Relaxed structures: MnAu4Mg3

In MnAu4Mg3, every Mn atom was replaced by Cr or Co. Each began in the structure of MnAu4Mg3, and the atoms and the lattice relaxed within its symmetry.

MnAu4Mg3 (I4/mmm), spin-polarized, relaxed in BEEF-vdW (VASP):
{"group": "I4/mmm", "cell": {"a": 4.68, "c": 13.227}, "sites": [["Au", "8g", 0, 0.5, 0.1233], ["Mg", "2b", 0, 0, 0.5], ["Mg", "4e", 0, 0, 0.2478], ["Mn", "2a", 0, 0, 0]]}

MnAu4Mg3 (I4/mmm), spin-polarized, relaxed in r2SCAN (VASP):
{"group": "I4/mmm", "cell": {"a": 4.565, "c": 13.182}, "sites": [["Au", "8g", 0, 0.5, 0.1233], ["Mg", "2b", 0, 0, 0.5], ["Mg", "4e", 0, 0, 0.2488], ["Mn", "2a", 0, 0, 0]]}

CrAu4Mg3 (I4/mmm), spin-polarized, not the ground state, relaxed in BEEF-vdW (VASP):
{"group": "I4/mmm", "cell": {"a": 4.661, "c": 13.443}, "sites": [["Au", "8g", 0, 0.5, 0.1252], ["Cr", "2a", 0, 0, 0], ["Mg", "2b", 0, 0, 0.5], ["Mg", "4e", 0, 0, 0.2474]]}

CrAu4Mg3 (I4/mmm), spin-polarized, not the ground state, relaxed in r2SCAN (VASP):
{"group": "I4/mmm", "cell": {"a": 4.561, "c": 13.257}, "sites": [["Au", "8g", 0, 0.5, 0.1254], ["Cr", "2a", 0, 0, 0], ["Mg", "2b", 0, 0, 0.5], ["Mg", "4e", 0, 0, 0.2479]]}

CoAu4Mg3 (I4/mmm), spin-polarized, relaxed in BEEF-vdW (VASP):
{"group": "I4/mmm", "cell": {"a": 4.632, "c": 13.026}, "sites": [["Au", "8g", 0, 0.5, 0.1204], ["Co", "2a", 0, 0, 0], ["Mg", "2b", 0, 0, 0.5], ["Mg", "4e", 0, 0, 0.2437]]}

CoAu4Mg3 (I4/mmm), spin-polarized, relaxed in r2SCAN (VASP):
{"group": "I4/mmm", "cell": {"a": 4.532, "c": 12.89}, "sites": [["Au", "8g", 0, 0.5, 0.1194], ["Co", "2a", 0, 0, 0], ["Mg", "2b", 0, 0, 0.5], ["Mg", "4e", 0, 0, 0.245]]}
